Relaxed structures: AlCu

In AlCu, one Cu atom in 16 was replaced by Mn, Fe or Ag. All runs used one cell of 32 atoms, in which the atoms and the lattice relaxed.

AlCu (R-3m), relaxed in LDA (VASP):
{"group": "R-3m", "cell": {"a": 2.729, "c": 12.045}, "sites": [["Al", "3a", 0, 0, 0], ["Cu", "3b", 0, 0, 0.5]]}

Mn substituting for Cu in AlCu (R-3m), 1 in 16, spin-polarized, relaxed in LDA (VASP):
{"group": "R-3m", "cell": {"a": 10.873, "c": 12.086}, "sites": [["Al", "3b", 0, 0, 0.5], ["Al", "9d", 0, 0.5, 0.5], ["Al", "18g", 0, 0.2492, 0.5], ["Al", "18h", 0.0826, 0.1652, 0.1653], ["Cu", "9e", 0, 0.5, 0], ["Cu", "18f", 0, 0.2516, 0], ["Cu", "18h", 0.0827, 0.1654, 0.6666], ["Mn", "3a", 0, 0, 0]]}

Fe substituting for Cu in AlCu (R-3m), 1 in 16, spin-polarized, relaxed in LDA (VASP):
{"group": "R-3m", "cell": {"a": 10.867, "c": 12.052}, "sites": [["Al", "3b", 0, 0, 0.5], ["Al", "9d", 0, 0.5, 0.5], ["Al", "18g", 0, 0.2496, 0.5], ["Al", "18h", 0.0821, 0.1642, 0.1628], ["Cu", "9e", 0, 0.5, 0], ["Cu", "18f", 0, 0.2516, 0], ["Cu", "18h", 0.0825, 0.1649, 0.6675], ["Fe", "3a", 0, 0, 0]]}

Ag substituting for Cu in AlCu (R-3m), 1 in 16, relaxed in LDA (VASP):
{"group": "R-3m", "cell": {"a": 10.966, "c": 12.11}, "sites": [["Ag", "3a", 0, 0, 0], ["Al", "3b", 0, 0, 0.5], ["Al", "9d", 0, 0.5, 0.5], ["Al", "18g", 0, 0.2493, 0.5], ["Al", "18h", 0.0854, 0.1707, 0.1707], ["Cu", "9e", 0, 0.5, 0], ["Cu", "18f", 0, 0.2538, 0], ["Cu", "18h", 0.0834, 0.1668, 0.666]]}
